Relaxed structures: Ca3Ni2Sn4

In Ca3Ni2Sn4, one Sn atom in 16 (9-fold site) was replaced by Al, Ga or Sb. All runs used one cell of 36 atoms, in which the atoms and the lattice relaxed.

Ca3Ni2Sn4 (C2/m), relaxed in r2SCAN:
{"group": "C2/m", "cell": {"a": 11.196, "b": 4.573, "c": 8.668, "beta": 105.18}, "sites": [["Ca", "2a", 0, 0, 0], ["Ca", "4i", 0.1167, 0.5, 0.6889], ["Ni", "4i", 0.1872, 0.5, 0.3656], ["Sn", "4i", 0.1078, 0, 0.4087], ["Sn", "4i", 0.2118, 0.5, 0.0854]]}

Ca3Ni2Sn4 (C2/m), relaxed in PBEsol:
{"group": "C2/m", "cell": {"a": 11.036, "b": 4.561, "c": 8.559, "beta": 104.98}, "sites": [["Ca", "2a", 0, 0, 0], ["Ca", "4i", 0.1166, 0.5, 0.6895], ["Ni", "4i", 0.1884, 0.5, 0.3709], ["Sn", "4i", 0.1049, 0, 0.4055], ["Sn", "4i", 0.2119, 0.5, 0.0873]]}

Ca3Ni2Sn4 (C2/m), relaxed in r2SCAN+rVV10:
{"group": "C2/m", "cell": {"a": 11.139, "b": 4.556, "c": 8.619, "beta": 105.19}, "sites": [["Ca", "2a", 0, 0, 0], ["Ca", "4i", 0.1167, 0.5, 0.6891], ["Ni", "4i", 0.1877, 0.5, 0.367], ["Sn", "4i", 0.1067, 0, 0.4078], ["Sn", "4i", 0.2117, 0.5, 0.0856]]}

Ca3Ni2Sn4 (C2/m), relaxed in HSE12:
{"group": "C2/m", "cell": {"a": 11.09, "b": 4.592, "c": 8.718, "beta": 105.15}, "sites": [["Ca", "2a", 0, 0, 0], ["Ca", "4i", 0.1145, 0.5, 0.6886], ["Ni", "4i", 0.1814, 0.5, 0.3576], ["Sn", "4i", 0.1132, 0, 0.4144], ["Sn", "4i", 0.2142, 0.5, 0.0858]]}

Ca3Ni2Sn4 (C2/m), relaxed in HSE06:
{"group": "C2/m", "cell": {"a": 11.097, "b": 4.603, "c": 8.721, "beta": 105.17}, "sites": [["Ca", "2a", 0, 0, 0], ["Ca", "4i", 0.1148, 0.5, 0.6887], ["Ni", "4i", 0.1815, 0.5, 0.3584], ["Sn", "4i", 0.1124, 0, 0.4135], ["Sn", "4i", 0.2139, 0.5, 0.0859]]}

Al substituting for Sn (9-fold site) in Ca3Ni2Sn4 (C2/m), 1 in 16, relaxed in r2SCAN:
36
Lattice="0 9.0911 0 2.2491 -4.5455 -8.3602 -11.1793 0 0.0176" pbc="T T T"
Ca -8.956 0 -8.218
Ca -8.853 4.546 -8.117
Sn -6.619 -2.18 -7.689
Sn -6.619 2.18 -7.689
Sn -1.177 0 -7.62
Sn -1.261 4.546 -7.618
Ca -5.337 4.546 -5.813
Ca 0.237 -2.287 -5.734
Ca -5.324 0 -5.743
Ca 0.237 2.287 -5.734
Ni -7.731 -2.28 -5.447
Ni -7.731 2.28 -5.447
Ni -2.022 0 -5.206
Ni -1.987 4.546 -5.174
Sn -3.082 -2.281 -5.008
Sn -3.082 2.281 -5.008
Sn -8.623 0 -4.897
Sn -8.55 4.546 -4.751
Sn -5.95 2.305 -3.507
Sn -5.95 6.786 -3.507
Sn -0.279 0 -3.315
Sn -0.238 4.546 -3.292
Ni -1.343 2.28 -3.125
Ni -1.343 6.811 -3.125
Ni -6.817 0 -3.027
Ni -6.786 4.546 -2.765
Ca -3.619 0 -2.597
Ca -9.179 2.244 -2.581
Ca -3.582 4.546 -2.591
Ca -9.179 6.847 -2.581
Al -7.916 4.546 -0.761
Sn -7.748 0 -0.726
Sn -2.15 2.236 -0.7
Sn -2.15 6.855 -0.7
Ca -5.604 2.353 -0.168
Ca -5.604 6.738 -0.168

Al substituting for Sn (9-fold site) in Ca3Ni2Sn4 (C2/m), 1 in 16, relaxed in PBEsol:
36
Lattice="0 9.0534 0 2.2093 -4.5267 -8.2754 -11.0106 0 0.0095" pbc="T T T"
Ca -8.831 0 -8.094
Ca -8.728 4.527 -7.987
Sn -6.529 -2.181 -7.609
Sn -6.529 2.181 -7.609
Sn -1.152 0 -7.529
Sn -1.3 4.527 -7.53
Ca -5.257 4.527 -5.77
Ca 0.232 -2.29 -5.673
Ca -5.252 0 -5.705
Ca 0.232 2.29 -5.673
Ni -7.654 -2.272 -5.401
Ni -7.654 2.272 -5.401
Ni -1.985 0 -5.118
Ni -1.934 4.527 -5.063
Sn -3.056 -2.274 -5.025
Sn -3.056 2.274 -5.025
Sn -8.521 0 -4.84
Sn -8.419 4.527 -4.662
Sn -5.851 2.297 -3.504
Sn -5.851 6.757 -3.504
Sn -0.268 0 -3.23
Sn -0.206 4.527 -3.188
Ni -1.34 2.275 -3.144
Ni -1.34 6.778 -3.144
Ni -6.693 0 -3.016
Ni -6.629 4.527 -2.721
Ca -3.577 0 -2.579
Ca -3.516 4.527 -2.573
Ca -9.043 2.219 -2.549
Ca -9.043 6.835 -2.549
Al -7.84 4.527 -0.775
Sn -7.6 0 -0.726
Sn -2.101 2.215 -0.709
Sn -2.101 6.838 -0.709
Ca -5.523 2.387 -0.221
Ca -5.523 6.666 -0.221

Al substituting for Sn (9-fold site) in Ca3Ni2Sn4 (C2/m), 1 in 16, relaxed in r2SCAN+rVV10:
36
Lattice="0 9.0588 0 2.2369 -4.5294 -8.3189 -11.116 0 0.0182" pbc="T T T"
Ca -8.907 0 -8.169
Ca -8.807 4.529 -8.07
Sn -6.585 -2.175 -7.648
Sn -1.169 0 -7.578
Sn -6.585 2.175 -7.648
Sn -1.26 4.529 -7.58
Ca -5.306 4.529 -5.785
Ca 0.239 -2.281 -5.706
Ca -5.293 0 -5.72
Ca 0.239 2.281 -5.706
Ni -7.693 -2.271 -5.418
Ni -7.693 2.271 -5.418
Ni -2.004 0 -5.169
Ni -1.97 4.529 -5.139
Sn -3.069 -2.273 -4.999
Sn -3.069 2.273 -4.999
Sn -8.581 0 -4.869
Sn -8.506 4.529 -4.72
Sn -5.908 2.295 -3.494
Sn -5.908 6.764 -3.494
Sn -0.27 0 -3.283
Sn -0.228 4.529 -3.262
Ni -1.339 2.272 -3.118
Ni -1.339 6.787 -3.118
Ni -6.774 0 -3.014
Ni -6.737 4.529 -2.753
Ca -3.6 0 -2.584
Ca -9.127 2.234 -2.564
Ca -3.562 4.529 -2.577
Ca -9.127 6.825 -2.564
Al -7.88 4.529 -0.758
Sn -7.703 0 -0.72
Sn -2.135 2.228 -0.699
Sn -2.135 6.831 -0.699
Ca -5.573 2.348 -0.174
Ca -5.573 6.711 -0.174

Al substituting for Sn (9-fold site) in Ca3Ni2Sn4 (C2/m), 1 in 16, relaxed in HSE12:
36
Lattice="0 9.1197 0 2.2436 -4.5599 -8.4157 -11.0852 0 0.0356" pbc="T T T"
Ca -8.866 0 -8.282
Ca -8.751 4.56 -8.128
Sn -6.529 -2.19 -7.73
Sn -1.106 0 -7.679
Sn -6.529 2.19 -7.73
Sn -1.259 4.56 -7.663
Ca 0.251 -2.307 -5.772
Ca -5.257 0 -5.765
Ca 0.251 2.307 -5.772
Ca -5.24 4.56 -5.849
Ni -7.667 -2.288 -5.494
Ni -7.667 2.288 -5.494
Ni -2.097 0 -5.382
Ni -2.013 4.56 -5.281
Sn -2.991 -2.282 -4.934
Sn -8.534 0 -4.929
Sn -2.991 2.282 -4.934
Sn -8.427 4.56 -4.723
Sn -0.362 0 -3.45
Sn -5.924 2.318 -3.537
Sn -5.924 6.802 -3.537
Sn -0.26 4.56 -3.374
Ni -6.77 0 -3.044
Ni -1.257 2.293 -3.019
Ni -1.257 6.827 -3.019
Ni -6.697 4.56 -2.744
Ca -3.623 0 -2.596
Ca -9.13 2.227 -2.587
Ca -3.547 4.56 -2.594
Ca -9.13 6.893 -2.587
Al -7.873 4.56 -0.783
Sn -7.656 0 -0.727
Sn -2.149 2.223 -0.683
Sn -2.149 6.897 -0.683
Ca -5.553 2.402 -0.151
Ca -5.553 6.718 -0.151

Al substituting for Sn (9-fold site) in Ca3Ni2Sn4 (C2/m), 1 in 16, relaxed in HSE06:
36
Lattice="0 9.1348 0 2.2382 -4.5674 -8.4095 -11.104 0 0.0233" pbc="T T T"
Ca -8.89 0 -8.272
Ca -8.78 4.567 -8.133
Sn -6.554 -2.195 -7.73
Sn -1.13 0 -7.673
Sn -6.554 2.195 -7.73
Sn -1.274 4.567 -7.659
Ca -5.262 4.567 -5.852
Ca 0.245 -2.308 -5.77
Ca -5.271 0 -5.774
Ca 0.245 2.308 -5.77
Ni -7.69 -2.292 -5.494
Ni -7.69 2.292 -5.494
Ni -2.077 0 -5.339
Ni -2.004 4.567 -5.253
Sn -3.019 -2.289 -4.966
Sn -3.019 2.289 -4.966
Sn -8.554 0 -4.928
Sn -8.456 4.567 -4.735
Sn -5.932 2.32 -3.542
Sn -5.932 6.815 -3.542
Sn -0.34 0 -3.416
Sn -0.254 4.567 -3.35
Ni -1.284 2.297 -3.056
Ni -1.284 6.838 -3.056
Ni -6.775 0 -3.048
Ni -6.712 4.567 -2.756
Ca -3.623 0 -2.601
Ca -9.144 2.235 -2.59
Ca -3.556 4.567 -2.599
Ca -9.144 6.899 -2.59
Al -7.886 4.567 -0.787
Sn -7.673 0 -0.734
Sn -2.145 2.231 -0.692
Sn -2.145 6.904 -0.692
Ca -5.564 2.401 -0.17
Ca -5.564 6.734 -0.17

Ga substituting for Sn (9-fold site) in Ca3Ni2Sn4 (C2/m), 1 in 16, relaxed in r2SCAN:
36
Lattice="0 9.0835 0 2.2584 -4.5418 -8.3626 -11.1663 0 0.0332" pbc="T T T"
Ca -8.929 0 -8.212
Ca -8.848 4.542 -8.131
Sn -6.62 -2.19 -7.673
Sn -6.62 2.19 -7.673
Sn -1.156 0 -7.62
Sn -1.281 4.542 -7.622
Ca -5.313 4.542 -5.801
Ca 0.247 -2.29 -5.733
Ca -5.322 0 -5.744
Ca 0.247 2.29 -5.733
Ni -7.715 -2.271 -5.434
Ni -7.715 2.271 -5.434
Ni -2.004 0 -5.206
Ni -1.975 4.542 -5.174
Sn -3.068 -2.275 -5.009
Sn -3.068 2.275 -5.009
Sn -8.609 0 -4.87
Sn -8.516 4.542 -4.754
Sn -5.93 2.303 -3.506
Sn -5.93 6.78 -3.506
Sn -0.257 0 -3.317
Sn -0.232 4.542 -3.297
Ni -1.332 2.274 -3.117
Ni -1.332 6.809 -3.117
Ni -6.796 0 -3.004
Ni -6.763 4.542 -2.729
Ca -3.609 0 -2.595
Ca -9.143 2.275 -2.553
Ca -3.563 4.542 -2.593
Ca -9.143 6.808 -2.553
Sn -7.74 0 -0.71
Sn -2.159 2.234 -0.697
Ga -7.904 4.542 -0.716
Sn -2.159 6.85 -0.697
Ca -5.625 2.392 -0.177
Ca -5.625 6.692 -0.177

Ga substituting for Sn (9-fold site) in Ca3Ni2Sn4 (C2/m), 1 in 16, relaxed in PBEsol:
36
Lattice="0 9.0476 0 2.215 -4.5238 -8.2769 -10.9981 0 0.0204" pbc="T T T"
Ca -8.803 0 -8.095
Ca -8.724 4.524 -8.008
Sn -6.528 -2.19 -7.596
Sn -6.528 2.19 -7.596
Sn -1.134 0 -7.527
Sn -1.316 4.524 -7.535
Ca -5.237 4.524 -5.76
Ca 0.241 -2.292 -5.673
Ca -5.253 0 -5.706
Ca 0.241 2.292 -5.673
Ni -7.638 -2.264 -5.386
Ni -7.638 2.264 -5.386
Ni -1.969 0 -5.114
Ni -1.93 4.524 -5.069
Sn -3.046 -2.268 -5.025
Sn -3.046 2.268 -5.025
Sn -8.51 0 -4.82
Sn -8.397 4.524 -4.679
Sn -5.832 2.297 -3.501
Sn -5.832 6.751 -3.501
Sn -0.247 0 -3.229
Sn -0.205 4.524 -3.2
Ni -1.331 2.27 -3.139
Ni -1.331 6.778 -3.139
Ni -6.676 0 -3
Ni -6.623 4.524 -2.697
Ca -3.569 0 -2.578
Ca -3.504 4.524 -2.575
Ca -9.009 2.251 -2.526
Ca -9.009 6.796 -2.526
Sn -7.59 0 -0.715
Sn -2.109 2.215 -0.708
Ga -7.827 4.524 -0.733
Sn -2.109 6.832 -0.708
Ca -5.539 2.419 -0.224
Ca -5.539 6.629 -0.224

Ga substituting for Sn (9-fold site) in Ca3Ni2Sn4 (C2/m), 1 in 16, relaxed in r2SCAN+rVV10:
36
Lattice="0 9.0522 0 2.2461 -4.5261 -8.3199 -11.1003 0 0.0345" pbc="T T T"
Ca -8.874 0 -8.159
Ca -8.796 4.526 -8.081
Sn -6.58 -2.185 -7.633
Sn -1.147 0 -7.576
Sn -6.58 2.185 -7.633
Sn -1.282 4.526 -7.582
Ca -5.28 4.526 -5.774
Ca 0.249 -2.284 -5.704
Ca -5.289 0 -5.72
Ca 0.249 2.284 -5.704
Ni -7.677 -2.265 -5.405
Ni -7.677 2.265 -5.405
Ni -1.986 0 -5.167
Ni -1.959 4.526 -5.136
Sn -3.056 -2.267 -5
Sn -3.056 2.267 -5
Sn -8.565 0 -4.838
Sn -8.473 4.526 -4.725
Sn -5.887 2.297 -3.493
Sn -5.887 6.755 -3.493
Sn -0.249 0 -3.283
Sn -0.224 4.526 -3.264
Ni -1.329 2.267 -3.112
Ni -1.329 6.786 -3.112
Ni -6.749 0 -2.986
Ni -6.718 4.526 -2.718
Ca -3.592 0 -2.582
Ca -3.542 4.526 -2.579
Ca -9.089 2.265 -2.535
Ca -9.089 6.787 -2.535
Sn -7.687 0 -0.704
Sn -2.142 2.225 -0.694
Ga -7.865 4.526 -0.715
Sn -2.142 6.827 -0.694
Ca -5.59 2.389 -0.182
Ca -5.59 6.664 -0.182

Ga substituting for Sn (9-fold site) in Ca3Ni2Sn4 (C2/m), 1 in 16, relaxed in HSE12:
36
Lattice="0 9.119 0 2.2547 -4.5595 -8.422 -11.0681 0 0.0551" pbc="T T T"
Ca -8.831 0 -8.276
Ca -8.743 4.559 -8.158
Sn -6.524 -2.203 -7.71
Sn -1.09 0 -7.683
Sn -6.524 2.203 -7.71
Sn -1.263 4.559 -7.669
Ca 0.263 -2.308 -5.774
Ca -5.247 0 -5.763
Ca 0.263 2.308 -5.774
Ca -5.215 4.559 -5.833
Ni -7.645 -2.283 -5.475
Ni -7.645 2.283 -5.475
Ni -2.079 0 -5.385
Ni -2.005 4.559 -5.287
Sn -2.973 -2.279 -4.93
Sn -8.509 0 -4.894
Sn -2.973 2.279 -4.93
Sn -8.401 4.559 -4.739
Sn -0.34 0 -3.453
Sn -5.896 2.316 -3.534
Sn -5.896 6.803 -3.534
Sn -0.258 4.559 -3.384
Ni -6.739 0 -3.006
Ni -1.238 2.289 -3.007
Ni -1.238 6.83 -3.007
Ni -6.686 4.559 -2.733
Ca -3.606 0 -2.593
Ca -9.089 2.259 -2.56
Ca -3.529 4.559 -2.596
Ca -9.089 6.86 -2.56
Sn -7.653 0 -0.704
Sn -2.157 2.227 -0.679
Ga -7.864 4.559 -0.742
Sn -2.157 6.892 -0.679
Ca -5.566 2.426 -0.157
Ca -5.566 6.693 -0.157

Ga substituting for Sn (9-fold site) in Ca3Ni2Sn4 (C2/m), 1 in 16, relaxed in HSE06:
36
Lattice="0 9.1378 0 2.2543 -4.5689 -8.4175 -11.0836 0 0.0503" pbc="T T T"
Ca -8.846 0 -8.268
Ca -8.761 4.569 -8.157
Sn -6.541 -2.208 -7.706
Sn -1.102 0 -7.678
Sn -6.541 2.208 -7.706
Sn -1.273 4.569 -7.666
Ca 0.26 -2.311 -5.772
Ca -5.259 0 -5.765
Ca 0.26 2.311 -5.772
Ca -5.232 4.569 -5.831
Ni -7.664 -2.288 -5.471
Ni -7.664 2.288 -5.471
Ni -2.067 0 -5.359
Ni -1.999 4.569 -5.266
Sn -2.993 -2.286 -4.952
Sn -2.993 2.286 -4.952
Sn -8.527 0 -4.895
Sn -8.422 4.569 -4.744
Sn -5.901 2.32 -3.532
Sn -5.901 6.818 -3.532
Sn -0.322 0 -3.431
Sn -0.247 4.569 -3.367
Ni -6.742 0 -3.01
Ni -1.254 2.294 -3.032
Ni -1.254 6.844 -3.032
Ni -6.691 4.569 -2.735
Ca -3.606 0 -2.596
Ca -9.099 2.266 -2.56
Ca -3.533 4.569 -2.598
Ca -9.099 6.872 -2.56
Sn -7.664 0 -0.707
Sn -2.154 2.234 -0.685
Ga -7.874 4.569 -0.741
Sn -2.154 6.904 -0.685
Ca -5.576 2.429 -0.163
Ca -5.576 6.708 -0.163

Sb substituting for Sn (9-fold site) in Ca3Ni2Sn4 (C2/m), 1 in 16, relaxed in r2SCAN:
36
Lattice="0 9.162 0 2.2621 -4.581 -8.3673 -11.1813 0 0.0338" pbc="T T T"
Ca -3.356 -2.241 -8.315
Ca -3.356 2.241 -8.315
Sn -1.106 0 -7.655
Sn -1.188 4.581 -7.66
Sn -6.837 -2.356 -7.589
Sn -6.837 2.356 -7.589
Ca 0.265 -2.31 -5.771
Ca 0.265 2.31 -5.771
Ca -5.372 0 -5.74
Ca -5.308 4.581 -5.719
Ni -2.117 0 -5.378
Ni -2.08 4.581 -5.325
Ni -7.616 -2.27 -5.2
Ni -7.616 2.27 -5.2
Sn -8.677 0 -4.952
Sn -8.602 4.581 -4.966
Sn -3.024 -2.286 -4.91
Sn -3.024 2.286 -4.91
Sn -0.296 0 -3.494
Sn -0.276 4.581 -3.451
Sn -5.833 2.284 -3.347
Sn -5.833 6.878 -3.347
Ni -6.892 0 -3.077
Ni -1.213 2.292 -3.009
Ni -6.831 4.581 -3.028
Ni -1.213 6.87 -3.009
Ca -3.566 0 -2.598
Ca -9.156 2.298 -2.562
Ca -3.552 4.581 -2.599
Ca -9.156 6.864 -2.562
Sn -7.736 0 -0.679
Sn -2.206 2.29 -0.71
Sb -7.791 4.581 -0.681
Sn -2.206 6.872 -0.71
Ca -0.048 0 -0.142
Ca -11.162 4.581 -0.032

Sb substituting for Sn (9-fold site) in Ca3Ni2Sn4 (C2/m), 1 in 16, relaxed in PBEsol:
36
Lattice="0 8.8791 0 1.856 -4.4395 -8.2081 -11.2444 0 -0.5265" pbc="T T T"
Sn -7.362 -2.27 -7.825
Sn -7.362 2.27 -7.825
Sn -1.623 0 -7.612
Sn -1.678 4.44 -7.609
Ca -5.629 0 -6.046
Ca -5.588 4.44 -6.037
Ca 0.033 -2.23 -5.793
Ca 0.033 2.23 -5.793
Sn -8.943 4.44 -5.48
Sn -8.967 0 -5.44
Ni -7.747 -2.208 -5.318
Ni -7.747 2.208 -5.318
Sn -3.338 -2.22 -5.216
Sn -3.338 2.22 -5.216
Ni -2.138 0 -5.117
Ni -2.117 4.44 -5.094
Ni -7.218 0 -3.607
Ni -7.206 4.44 -3.618
Sn -5.989 2.216 -3.534
Sn -5.989 6.663 -3.534
Ni -1.6 2.219 -3.376
Ni -1.6 6.66 -3.376
Sn -0.39 0 -3.307
Sn -0.373 4.44 -3.278
Ca -9.38 2.232 -2.932
Ca -9.38 6.647 -2.932
Ca -3.766 0 -2.697
Ca -3.75 4.44 -2.704
Sn -7.754 0 -1.106
Sb -7.81 4.44 -1.121
Sn -2.172 2.218 -0.88
Sn -2.172 6.661 -0.88
Ca -5.661 2.259 -0.287
Ca -5.661 6.62 -0.287
Ca -0.062 0 -0.064
Ca -0.013 4.44 -0.023

Sb substituting for Sn (9-fold site) in Ca3Ni2Sn4 (C2/m), 1 in 16, relaxed in r2SCAN+rVV10:
36
Lattice="0 9.13 0 2.2528 -4.565 -8.3235 -11.1188 0 0.0382" pbc="T T T"
Ca -3.334 -2.233 -8.259
Ca -3.334 2.233 -8.259
Sn -1.096 0 -7.614
Sn -1.179 4.565 -7.619
Sn -6.797 -2.346 -7.543
Sn -6.797 2.346 -7.543
Ca 0.266 -2.302 -5.744
Ca -5.338 0 -5.708
Ca 0.266 2.302 -5.744
Ca -5.277 4.565 -5.686
Ni -2.106 0 -5.348
Ni -2.067 4.565 -5.293
Ni -7.566 -2.262 -5.156
Ni -7.566 2.262 -5.156
Sn -8.562 4.565 -4.951
Sn -3.013 -2.279 -4.882
Sn -8.634 0 -4.937
Sn -3.013 2.279 -4.882
Sn -0.286 0 -3.477
Sn -0.263 4.565 -3.434
Sn -5.79 2.276 -3.312
Sn -5.79 6.854 -3.312
Ni -6.856 0 -3.07
Ni -1.202 2.284 -2.995
Ni -6.799 4.565 -3.023
Ni -1.202 6.846 -2.995
Ca -3.544 0 -2.58
Ca -3.53 4.565 -2.581
Ca -9.105 2.289 -2.544
Ca -9.105 6.841 -2.544
Sn -7.689 0 -0.674
Sn -2.193 2.282 -0.707
Sb -7.745 4.565 -0.676
Sn -2.193 6.848 -0.707
Ca -0.045 0 -0.145
Ca 0.019 4.565 -0.074

Sb substituting for Sn (9-fold site) in Ca3Ni2Sn4 (C2/m), 1 in 16, relaxed in HSE12:
36
Lattice="0 9.1894 0 2.2303 -4.5947 -8.4056 -11.0884 0 0.0166" pbc="T T T"
Ca -3.349 -2.214 -8.353
Ca -3.349 2.214 -8.353
Sn -1.07 0 -7.682
Sn -1.193 4.595 -7.693
Sn -6.788 -2.38 -7.636
Sn -6.788 2.38 -7.636
Ca 0.289 -2.33 -5.805
Ca -5.333 0 -5.778
Ca 0.289 2.33 -5.805
Ca -5.239 4.595 -5.758
Ni -2.137 0 -5.453
Ni -2.083 4.595 -5.372
Ni -7.583 -2.272 -5.28
Ni -7.583 2.272 -5.28
Sn -8.589 0 -4.96
Sn -8.483 4.595 -4.952
Sn -2.968 -2.289 -4.908
Sn -2.968 2.289 -4.908
Sn -0.337 0 -3.56
Sn -0.301 4.595 -3.494
Sn -5.827 2.296 -3.409
Sn -5.827 6.893 -3.409
Ni -6.82 0 -3.077
Ni -1.182 2.298 -2.992
Ni -6.741 4.595 -2.961
Ni -1.182 6.892 -2.992
Ca -3.573 0 -2.613
Ca -9.095 2.304 -2.588
Ca -3.546 4.595 -2.617
Ca -9.095 6.885 -2.588
Sn -7.661 0 -0.706
Sn -2.22 2.294 -0.727
Sb -7.774 4.595 -0.673
Sn -2.22 6.895 -0.727
Ca -0.053 0 -0.19
Ca 0.019 4.595 -0.082

Sb substituting for Sn (9-fold site) in Ca3Ni2Sn4 (C2/m), 1 in 16, relaxed in HSE06:
36
Lattice="0 9.2091 0 2.2343 -4.6046 -8.4066 -11.1 0 0.0188" pbc="T T T"
Ca -3.35 -2.219 -8.351
Ca -3.35 2.219 -8.351
Sn -1.07 0 -7.682
Sn -1.198 4.605 -7.694
Sn -6.794 -2.384 -7.635
Sn -6.794 2.384 -7.635
Ca 0.287 -2.335 -5.806
Ca -5.336 0 -5.779
Ca 0.287 2.335 -5.806
Ca -5.245 4.605 -5.758
Ni -2.143 0 -5.449
Ni -2.088 4.605 -5.37
Ni -7.588 -2.277 -5.269
Ni -7.588 2.277 -5.269
Sn -8.604 0 -4.971
Sn -8.499 4.605 -4.962
Sn -2.976 -2.295 -4.911
Sn -2.976 2.295 -4.911
Sn -0.332 0 -3.556
Sn -0.297 4.605 -3.489
Sn -5.824 2.3 -3.398
Sn -5.824 6.909 -3.398
Ni -6.829 0 -3.086
Ni -1.18 2.303 -2.995
Ni -6.751 4.605 -2.974
Ni -1.18 6.906 -2.995
Ca -3.574 0 -2.611
Ca -9.104 2.308 -2.586
Ca -3.547 4.605 -2.614
Ca -9.104 6.901 -2.586
Sn -7.666 0 -0.704
Sn -2.218 2.299 -0.726
Sb -7.779 4.605 -0.677
Sn -2.218 6.91 -0.726
Ca -0.053 0 -0.186
Ca 0.02 4.605 -0.082
